Relaxed structures: Ba3Sc2ZrO9

The amount of Mg in Ba3Sc2ZrO9 was varied, by putting it in place of one Sc atom in cells of 45 and 30 atoms. In each cell the atoms and the lattice relaxed.

Ba3Sc2ZrO9 (P-3m1), relaxed in r2SCAN+D3(BJ)-ATM:
{"group": "P-3m1", "cell": {"a": 5.907, "c": 7.248}, "sites": [["Ba", "1a", 0, 0, 0], ["Ba", "2d", "1/3", "2/3", 0.3282], ["O", "3e", 0, 0.5, 0], ["O", "6i", 0.1663, 0.3325, 0.6664], ["Sc", "2d", "1/3", "2/3", 0.8337], ["Zr", "1b", 0, 0, 0.5]]}

Ba3Sc2ZrO9 (P-3m1), relaxed in HSE06:
{"group": "P-3m1", "cell": {"a": 5.911, "c": 7.255}, "sites": [["Ba", "1a", 0, 0, 0], ["Ba", "2d", "1/3", "2/3", 0.3285], ["O", "3e", 0, 0.5, 0], ["O", "6i", 0.166, 0.332, 0.6661], ["Sc", "2d", "1/3", "2/3", 0.8332], ["Zr", "1b", 0, 0, 0.5]]}

Mg substituting for Sc in Ba3Sc2ZrO9 (P-3m1), 16.7% Mg, relaxed in r2SCAN:
{"group": "R3", "cell": {"a": 10.237, "c": 21.772}, "sites": [["Ba", "3a", 0, 0, 0.2258], ["Ba", "3a", 0, 0, 0.5557], ["Ba", "3a", 0, 0, 0.8906], ["Ba", "9b", 0.0002, 0.6703, 0.3338], ["Ba", "9b", 0.0035, 0.3367, 0.1087], ["Mg", "3a", 0, 0, 0.3897], ["O", "9b", 0, 0.8331, 0.7779], ["O", "9b", 0.0002, 0.5005, 0.222], ["O", "9b", 0.0002, 0.5004, 0.8887], ["O", "9b", 0.0004, 0.8329, 0.111], ["O", "9b", 0.0005, 0.1662, 0.3335], ["O", "9b", 0.0008, 0.1672, 0], ["O", "9b", 0.1661, 0.8323, 0.8891], ["O", "9b", 0.1666, 0.6669, 0.1113], ["O", "9b", 0.1671, 0.499, 0.3334], ["Sc", "3a", 0, 0, 0.0555], ["Sc", "3a", 0, 0, 0.722], ["Sc", "9b", 0, 0.3334, 0.6112], ["Zr", "9b", 0.0004, 0.6667, 0.1663]]}

Mg substituting for Sc in Ba3Sc2ZrO9 (P-3m1), 16.7% Mg, relaxed in PBEsol:
{"group": "R3", "cell": {"a": 10.165, "c": 21.621}, "sites": [["Ba", "3a", 0, 0, 0.226], ["Ba", "3a", 0, 0, 0.5558], ["Ba", "3a", 0, 0, 0.8907], ["Ba", "9b", 0.0002, 0.6704, 0.3338], ["Ba", "9b", 0.0037, 0.3368, 0.1086], ["Mg", "3a", 0, 0, 0.3896], ["O", "9b", 0.0001, 0.5002, 0.2221], ["O", "9b", 0.0002, 0.5002, 0.8888], ["O", "9b", 0.0002, 0.8335, 0.7779], ["O", "9b", 0.0003, 0.8331, 0.1109], ["O", "9b", 0.0005, 0.1663, 0.3334], ["O", "9b", 0.0009, 0.1672, 0], ["O", "9b", 0.1662, 0.8323, 0.8893], ["O", "9b", 0.1666, 0.6669, 0.1112], ["O", "9b", 0.1672, 0.4989, 0.3334], ["Sc", "3a", 0, 0, 0.0555], ["Sc", "3a", 0, 0, 0.722], ["Sc", "9b", 0, 0.3333, 0.6113], ["Zr", "9b", 0.0004, 0.6667, 0.1663]]}

Mg substituting for Sc in Ba3Sc2ZrO9 (P-3m1), 16.7% Mg, relaxed in r2SCAN+D3(BJ)-ATM:
{"group": "R3", "cell": {"a": 10.212, "c": 21.719}, "sites": [["Ba", "3a", 0, 0, 0.2224], ["Ba", "3a", 0, 0, 0.5572], ["Ba", "3a", 0, 0, 0.8924], ["Ba", "9b", 0.0002, 0.6702, 0.0004], ["Ba", "9b", 0.0034, 0.3366, 0.7755], ["Mg", "3a", 0, 0, 0.0563], ["O", "9b", 0, 0.8331, 0.4446], ["O", "9b", 0.0002, 0.5003, 0.8887], ["O", "9b", 0.0002, 0.5003, 0.5554], ["O", "9b", 0.0004, 0.833, 0.7776], ["O", "9b", 0.0005, 0.1661, 0.0002], ["O", "9b", 0.0009, 0.1673, 0.6666], ["O", "9b", 0.1661, 0.8323, 0.5558], ["O", "9b", 0.1668, 0.1665, 0.1112], ["O", "9b", 0.1671, 0.4989, 0.0001], ["Sc", "3a", 0, 0, 0.3887], ["Sc", "3a", 0, 0, 0.7222], ["Sc", "9b", 0.0001, 0.3334, 0.6112], ["Zr", "9b", 0.0005, 0.6667, 0.833]]}

Mg substituting for Sc in Ba3Sc2ZrO9 (P-3m1), 16.7% Mg, relaxed in HSE06:
{"group": "R3", "cell": {"a": 10.22, "c": 21.751}, "sites": [["Ba", "3a", 0, 0, 0.2225], ["Ba", "3a", 0, 0, 0.5571], ["Ba", "3a", 0, 0, 0.8916], ["Ba", "9b", 0.0005, 0.6691, 0.0005], ["Ba", "9b", 0.0034, 0.3363, 0.7755], ["Mg", "3a", 0, 0, 0.0567], ["O", "9b", 0.0002, 0.5004, 0.5552], ["O", "9b", 0.0002, 0.833, 0.1114], ["O", "9b", 0.0003, 0.5009, 0.889], ["O", "9b", 0.0006, 0.166, 0.0001], ["O", "9b", 0.0008, 0.8328, 0.7775], ["O", "9b", 0.0021, 0.1681, 0.6666], ["O", "9b", 0.1662, 0.8318, 0.5555], ["O", "9b", 0.1665, 0.6672, 0.1115], ["O", "9b", 0.1675, 0.498, 0.0003], ["Sc", "3a", 0, 0, 0.3891], ["Sc", "3a", 0, 0, 0.7223], ["Sc", "9b", 0, 0.3331, 0.9442], ["Zr", "9b", 0.0006, 0.6668, 0.8331]]}

Mg substituting for Sc in Ba3Sc2ZrO9 (P-3m1), 25% Mg, relaxed in r2SCAN:
30
Lattice="5.9025 0 0 -2.9513 5.1117 0 0 0 14.5112" pbc="T T T"
Ba 0 0 0.011
O 2.951 0.001 0.002
O 1.477 2.555 0.002
O 4.426 2.555 0.002
Sc 2.951 1.704 1.215
O 1.47 0.849 2.423
O 4.432 0.849 2.423
Ba 0 3.408 2.432
O 2.951 3.414 2.423
Zr 0 0 3.655
O 0 1.704 4.84
O -1.475 4.259 4.84
O 1.475 4.259 4.84
Ba 2.951 1.704 4.916
Mg 0 3.408 6.031
Ba 0 0 7.221
O -1.473 2.558 7.248
O 1.473 2.558 7.248
O 0 5.108 7.248
Sc 2.951 1.704 8.455
Ba 0 3.408 9.58
O 1.472 0.85 9.671
O 4.43 0.85 9.671
O 2.951 3.411 9.671
Zr 0 0 10.879
O 0 1.698 12.09
Ba 2.951 1.704 12.125
O -1.481 4.263 12.09
O 1.481 4.263 12.09
Sc 0 3.408 13.305

Mg substituting for Sc in Ba3Sc2ZrO9 (P-3m1), 25% Mg, relaxed in PBEsol:
30
Lattice="5.8618 0 0 -2.9309 5.0765 0 0 0 14.41" pbc="T T T"
Ba 0 0 0.012
O 2.931 0.001 0.001
O 1.467 2.538 0.001
O 4.395 2.538 0.001
Sc 2.931 1.692 1.203
O 1.461 0.843 2.402
O 4.401 0.843 2.402
Ba 0 3.384 2.415
O 2.931 3.39 2.402
Zr 0 0 3.63
O 0 1.694 4.807
O -1.464 4.229 4.807
O 1.464 4.229 4.807
Ba 2.931 1.692 4.887
Mg 0 3.384 5.992
Ba 0 0 7.17
O -1.463 2.54 7.2
O 1.463 2.54 7.2
O 0 5.074 7.2
Sc 2.931 1.692 8.392
Ba 0 3.384 9.506
O 1.464 0.845 9.602
O 4.398 0.845 9.602
O 2.931 3.386 9.602
Zr 0 0 10.804
O 0 1.688 12.008
Ba 2.931 1.692 12.043
O -1.469 4.233 12.008
O 1.469 4.233 12.008
Sc 0 3.384 13.214

Mg substituting for Sc in Ba3Sc2ZrO9 (P-3m1), 25% Mg, relaxed in r2SCAN+D3(BJ)-ATM:
30
Lattice="5.8877 0 0 -2.9438 5.0989 0 0 0 14.4742" pbc="T T T"
Ba 0 0 0.011
O 2.944 0.001 0.003
O 1.473 2.549 0.003
O 4.415 2.549 0.003
Sc 2.944 1.7 1.212
O 1.467 0.847 2.418
O 4.421 0.847 2.418
Ba 0 3.399 2.425
O 2.944 3.405 2.418
Zr 0 0 3.647
O 0 1.702 4.83
O -1.47 4.248 4.83
O 1.47 4.248 4.83
Ba 2.944 1.7 4.902
Mg 0 3.399 6.016
Ba 0 0 7.204
O -1.467 2.552 7.228
O 1.467 2.552 7.228
O 0 5.094 7.228
Sc 2.944 1.7 8.431
O 1.47 0.848 9.644
O 4.418 0.848 9.644
Ba 0 3.399 9.557
O 2.944 3.402 9.644
Zr 0 0 10.851
O 0 1.695 12.059
Ba 2.944 1.7 12.094
O -1.476 4.252 12.059
O 1.476 4.252 12.059
Sc 0 3.399 13.271

Mg substituting for Sc in Ba3Sc2ZrO9 (P-3m1), 25% Mg, relaxed in HSE06:
30
Lattice="5.8915 0 0 -2.9457 5.1022 0 0 0 14.5099" pbc="T T T"
Ba 0 0 0.004
O 2.946 0.001 0.002
O 1.474 2.551 0.002
O 4.418 2.551 0.002
Sc 2.946 1.701 1.22
O 1.466 0.847 2.424
O 4.425 0.847 2.424
Ba 0 3.401 2.435
O 2.946 3.409 2.424
Zr 0 0 3.648
O 0 1.696 4.836
O -1.477 4.254 4.836
O 1.477 4.254 4.836
Ba 2.946 1.701 4.916
Mg 0 3.401 6.023
Ba 0 0 7.217
O 2.946 0 7.248
O -1.473 2.551 7.248
O 1.473 2.551 7.248
Sc 2.946 1.701 8.472
Ba 0 3.401 9.592
O 1.468 0.848 9.673
O 4.423 0.848 9.673
O 2.946 3.407 9.673
Zr 0 0 10.876
O 0 1.693 12.087
Ba 2.946 1.701 12.121
O -1.479 4.256 12.087
O 1.479 4.256 12.087
Sc 0 3.401 13.298
